Relaxed structures: Cd4SnGeO8

Biaxial strain was applied to Cd4SnGeO8 in the (010) plane. Positive strain is tensile. Indices refer to the conventional cell of the ordered crystal (C2/m). On the hexagonal axes of the simpler crystal in which Cd and Sn aren't told apart, (010) is of the type {11-20}. The atoms and the rest of the lattice relaxed, so that the only stress is the imposed one.

Cd4SnGeO8 (C2/m), relaxed in r2SCAN+D3(BJ):
{"group": "C2/m", "cell": {"a": 11.261, "b": 6.3, "c": 6.245, "beta": 123.5}, "sites": [["Cd", "4e", 0.25, 0.25, 0], ["Cd", "4i", 0.1377, 0, 0.3866], ["Ge", "2d", 0, 0.5, 0.5], ["O", "4i", 0.198, 0.5, 0.7004], ["O", "4i", 0.2141, 0.5, 0.2064], ["O", "8j", 0.0012, 0.2872, 0.7381], ["Sn", "2b", 0, 0.5, 0]]}

Cd4SnGeO8 (C2/m), relaxed in HSE12:
{"group": "C2/m", "cell": {"a": 11.206, "b": 6.343, "c": 6.245, "beta": 123.65}, "sites": [["Cd", "4e", 0.25, 0.25, 0], ["Cd", "4i", 0.1383, 0, 0.3885], ["Ge", "2d", 0, 0.5, 0.5], ["O", "4i", 0.1984, 0.5, 0.7028], ["O", "4i", 0.2146, 0.5, 0.2042], ["O", "8j", 0.0004, 0.2896, 0.2628], ["Sn", "2b", 0, 0.5, 0]]}

Cd4SnGeO8 (C2/m), +0.5% biaxial strain in the (010) plane, relaxed in HSE06:
{"group": "C2/m", "cell": {"a": 11.292, "b": 6.325, "c": 6.298, "beta": 123.66}, "sites": [["Cd", "4e", 0.25, 0.25, 0], ["Cd", "4i", 0.1398, 0, 0.3903], ["Ge", "2d", 0, 0.5, 0.5], ["O", "4i", 0.1978, 0.5, 0.7019], ["O", "4i", 0.2138, 0.5, 0.2037], ["O", "8j", 0.0001, 0.2887, 0.2624], ["Sn", "2b", 0, 0.5, 0]]}

Cd4SnGeO8 (C2/m), +0.5% biaxial strain in the (010) plane, relaxed in PBEsol:
{"group": "C2/m", "cell": {"a": 11.311, "b": 6.285, "c": 6.318, "beta": 123.69}, "sites": [["Cd", "4e", 0.25, 0.25, 0], ["Cd", "4i", 0.14, 0, 0.3897], ["Ge", "2d", 0, 0.5, 0.5], ["O", "4i", 0.1992, 0.5, 0.703], ["O", "4i", 0.2149, 0.5, 0.2057], ["O", "8j", 0.0008, 0.286, 0.7378], ["Sn", "2b", 0, 0.5, 0]]}

Cd4SnGeO8 (C2/m), +0.5% biaxial strain in the (010) plane, relaxed in r2SCAN:
{"group": "C2/m", "cell": {"a": 11.338, "b": 6.295, "c": 6.299, "beta": 123.55}, "sites": [["Cd", "4e", 0.25, 0.25, 0], ["Cd", "4i", 0.1395, 0, 0.3891], ["Ge", "2d", 0, 0.5, 0.5], ["O", "4i", 0.1972, 0.5, 0.6999], ["O", "4i", 0.2133, 0.5, 0.2051], ["O", "8j", 0.0011, 0.2871, 0.7383], ["Sn", "2b", 0, 0.5, 0]]}

Cd4SnGeO8 (C2/m), +0.5% biaxial strain in the (010) plane, relaxed in r2SCAN+D3(BJ):
{"group": "C2/m", "cell": {"a": 11.318, "b": 6.261, "c": 6.276, "beta": 123.49}, "sites": [["Cd", "4e", 0.25, 0.25, 0], ["Cd", "4i", 0.1391, 0, 0.3884], ["Ge", "2d", 0, 0.5, 0.5], ["O", "4i", 0.1971, 0.5, 0.699], ["O", "4i", 0.2131, 0.5, 0.206], ["O", "8j", 0.0016, 0.2863, 0.7386], ["Sn", "2b", 0, 0.5, 0]]}

Cd4SnGeO8 (C2/m), +0.5% biaxial strain in the (010) plane, relaxed in HSE12:
{"group": "C2/m", "cell": {"a": 11.262, "b": 6.308, "c": 6.276, "beta": 123.65}, "sites": [["Cd", "4e", 0.25, 0.25, 0], ["Cd", "4i", 0.1396, 0, 0.3901], ["Ge", "2d", 0, 0.5, 0.5], ["O", "4i", 0.1976, 0.5, 0.7015], ["O", "4i", 0.2136, 0.5, 0.2037], ["O", "8j", 0, 0.2889, 0.2624], ["Sn", "2b", 0, 0.5, 0]]}

Cd4SnGeO8 (C2/m), +1% biaxial strain in the (010) plane, relaxed in HSE06:
{"group": "C2/m", "cell": {"a": 11.348, "b": 6.29, "c": 6.329, "beta": 123.66}, "sites": [["Cd", "4e", 0.25, 0.25, 0], ["Cd", "4i", 0.141, 0, 0.3918], ["Ge", "2d", 0, 0.5, 0.5], ["O", "4i", 0.197, 0.5, 0.7006], ["O", "4i", 0.2129, 0.5, 0.2033], ["O", "8j", 0.0003, 0.288, 0.738], ["Sn", "2b", 0, 0.5, 0]]}

Cd4SnGeO8 (C2/m), +1% biaxial strain in the (010) plane, relaxed in PBEsol:
{"group": "C2/m", "cell": {"a": 11.367, "b": 6.248, "c": 6.35, "beta": 123.69}, "sites": [["Cd", "4e", 0.25, 0.25, 0], ["Cd", "4i", 0.1413, 0, 0.3913], ["Ge", "2d", 0, 0.5, 0.5], ["O", "4i", 0.1984, 0.5, 0.7016], ["O", "4i", 0.214, 0.5, 0.2053], ["O", "8j", 0.0012, 0.2852, 0.7383], ["Sn", "2b", 0, 0.5, 0]]}

Cd4SnGeO8 (C2/m), +1% biaxial strain in the (010) plane, relaxed in r2SCAN:
{"group": "C2/m", "cell": {"a": 11.394, "b": 6.258, "c": 6.331, "beta": 123.55}, "sites": [["Cd", "4e", 0.25, 0.25, 0], ["Cd", "4i", 0.1408, 0, 0.3908], ["Ge", "2d", 0, 0.5, 0.5], ["O", "4i", 0.1964, 0.5, 0.6986], ["O", "4i", 0.2123, 0.5, 0.2047], ["O", "8j", 0.0016, 0.2863, 0.7388], ["Sn", "2b", 0, 0.5, 0]]}

Cd4SnGeO8 (C2/m), +1% biaxial strain in the (010) plane, relaxed in r2SCAN+D3(BJ):
{"group": "C2/m", "cell": {"a": 11.375, "b": 6.223, "c": 6.307, "beta": 123.49}, "sites": [["Cd", "4e", 0.25, 0.25, 0], ["Cd", "4i", 0.1405, 0, 0.39], ["Ge", "2d", 0, 0.5, 0.5], ["O", "4i", 0.1963, 0.5, 0.6977], ["O", "4i", 0.2121, 0.5, 0.2056], ["O", "8j", 0.0021, 0.2855, 0.7391], ["Sn", "2b", 0, 0.5, 0]]}

Cd4SnGeO8 (C2/m), +1% biaxial strain in the (010) plane, relaxed in HSE12:
{"group": "C2/m", "cell": {"a": 11.318, "b": 6.273, "c": 6.308, "beta": 123.65}, "sites": [["Cd", "4e", 0.25, 0.25, 0], ["Cd", "4i", 0.1408, 0, 0.3917], ["Ge", "2d", 0, 0.5, 0.5], ["O", "4i", 0.1968, 0.5, 0.7003], ["O", "4i", 0.2127, 0.5, 0.2033], ["O", "8j", 0.0003, 0.2882, 0.7381], ["Sn", "2b", 0, 0.5, 0]]}

Cd4SnGeO8 (C2/m), +1.5% biaxial strain in the (010) plane, relaxed in HSE06:
{"group": "C2/m", "cell": {"a": 11.405, "b": 6.256, "c": 6.361, "beta": 123.66}, "sites": [["Cd", "4e", 0.25, 0.25, 0], ["Cd", "4i", 0.1422, 0, 0.3933], ["Ge", "2d", 0, 0.5, 0.5], ["O", "4i", 0.1962, 0.5, 0.6994], ["O", "4i", 0.212, 0.5, 0.2028], ["O", "8j", 0.0006, 0.2873, 0.7384], ["Sn", "2b", 0, 0.5, 0]]}

Cd4SnGeO8 (C2/m), +1.5% biaxial strain in the (010) plane, relaxed in PBEsol:
{"group": "C2/m", "cell": {"a": 11.424, "b": 6.211, "c": 6.381, "beta": 123.69}, "sites": [["Cd", "4e", 0.25, 0.25, 0], ["Cd", "4i", 0.1426, 0, 0.3928], ["Ge", "2d", 0, 0.5, 0.5], ["O", "4i", 0.1976, 0.5, 0.7004], ["O", "4i", 0.2131, 0.5, 0.2049], ["O", "8j", 0.0016, 0.2844, 0.7387], ["Sn", "2b", 0, 0.5, 0]]}

Cd4SnGeO8 (C2/m), +1.5% biaxial strain in the (010) plane, relaxed in r2SCAN:
{"group": "C2/m", "cell": {"a": 11.451, "b": 6.221, "c": 6.362, "beta": 123.55}, "sites": [["Cd", "4e", 0.25, 0.25, 0], ["Cd", "4i", 0.142, 0, 0.3923], ["Ge", "2d", 0, 0.5, 0.5], ["O", "4i", 0.1956, 0.5, 0.6974], ["O", "4i", 0.2114, 0.5, 0.2042], ["O", "8j", 0.0019, 0.2855, 0.7392], ["Sn", "2b", 0, 0.5, 0]]}

Cd4SnGeO8 (C2/m), +1.5% biaxial strain in the (010) plane, relaxed in r2SCAN+D3(BJ):
{"group": "C2/m", "cell": {"a": 11.431, "b": 6.186, "c": 6.338, "beta": 123.49}, "sites": [["Cd", "4e", 0.25, 0.25, 0], ["Cd", "4i", 0.1418, 0, 0.3916], ["Ge", "2d", 0, 0.5, 0.5], ["O", "4i", 0.1955, 0.5, 0.6964], ["O", "4i", 0.2112, 0.5, 0.2051], ["O", "8j", 0.0025, 0.2847, 0.7396], ["Sn", "2b", 0, 0.5, 0]]}

Cd4SnGeO8 (C2/m), +1.5% biaxial strain in the (010) plane, relaxed in HSE12:
{"group": "C2/m", "cell": {"a": 11.374, "b": 6.239, "c": 6.339, "beta": 123.65}, "sites": [["Cd", "4e", 0.25, 0.25, 0], ["Cd", "4i", 0.142, 0, 0.3932], ["Ge", "2d", 0, 0.5, 0.5], ["O", "4i", 0.196, 0.5, 0.6991], ["O", "4i", 0.2118, 0.5, 0.2028], ["O", "8j", 0.0007, 0.2875, 0.7384], ["Sn", "2b", 0, 0.5, 0]]}

Cd4SnGeO8 (C2/m), +1.5% biaxial strain in the (010) plane, other dimensions held, relaxed in HSE06:
{"group": "C2/m", "cell": {"a": 11.405, "b": 6.361, "c": 6.361, "beta": 123.66}, "sites": [["Cd", "4e", 0.25, 0.25, 0], ["Cd", "4i", 0.1418, 0, 0.3933], ["Ge", "2d", 0, 0.5, 0.5], ["O", "4i", 0.1967, 0.5, 0.7017], ["O", "4i", 0.2129, 0.5, 0.2016], ["O", "8j", 0.0005, 0.2894, 0.2623], ["Sn", "2b", 0, 0.5, 0]]}

Cd4SnGeO8 (C2/m), +1.5% biaxial strain in the (010) plane, other dimensions held, relaxed in PBEsol:
{"group": "C2/m", "cell": {"a": 11.424, "b": 6.323, "c": 6.381, "beta": 123.69}, "sites": [["Cd", "4e", 0.25, 0.25, 0], ["Cd", "4i", 0.1419, 0, 0.3927], ["Ge", "2d", 0, 0.5, 0.5], ["O", "4i", 0.1982, 0.5, 0.703], ["O", "4i", 0.214, 0.5, 0.2034], ["O", "8j", 0.0003, 0.2867, 0.7378], ["Sn", "2b", 0, 0.5, 0]]}

Cd4SnGeO8 (C2/m), +1.5% biaxial strain in the (010) plane, other dimensions held, relaxed in r2SCAN:
{"group": "C2/m", "cell": {"a": 11.451, "b": 6.332, "c": 6.362, "beta": 123.55}, "sites": [["Cd", "4e", 0.25, 0.25, 0], ["Cd", "4i", 0.1414, 0, 0.3922], ["Ge", "2d", 0, 0.5, 0.5], ["O", "4i", 0.1962, 0.5, 0.6999], ["O", "4i", 0.2123, 0.5, 0.2028], ["O", "8j", 0.0007, 0.2878, 0.7383], ["Sn", "2b", 0, 0.5, 0]]}

Cd4SnGeO8 (C2/m), +1.5% biaxial strain in the (010) plane, other dimensions held, relaxed in r2SCAN+D3(BJ):
{"group": "C2/m", "cell": {"a": 11.431, "b": 6.299, "c": 6.338, "beta": 123.49}, "sites": [["Cd", "4e", 0.25, 0.25, 0], ["Cd", "4i", 0.141, 0, 0.3914], ["Ge", "2d", 0, 0.5, 0.5], ["O", "4i", 0.1962, 0.5, 0.6991], ["O", "4i", 0.2122, 0.5, 0.2037], ["O", "8j", 0.0011, 0.287, 0.7386], ["Sn", "2b", 0, 0.5, 0]]}

Cd4SnGeO8 (C2/m), +1.5% biaxial strain in the (010) plane, other dimensions held, relaxed in HSE12:
{"group": "C2/m", "cell": {"a": 11.374, "b": 6.343, "c": 6.339, "beta": 123.65}, "sites": [["Cd", "4e", 0.25, 0.25, 0], ["Cd", "4i", 0.1416, 0, 0.3931], ["Ge", "2d", 0, 0.5, 0.5], ["O", "4i", 0.1965, 0.5, 0.7013], ["O", "4i", 0.2127, 0.5, 0.2015], ["O", "8j", 0.0004, 0.2896, 0.2623], ["Sn", "2b", 0, 0.5, 0]]}
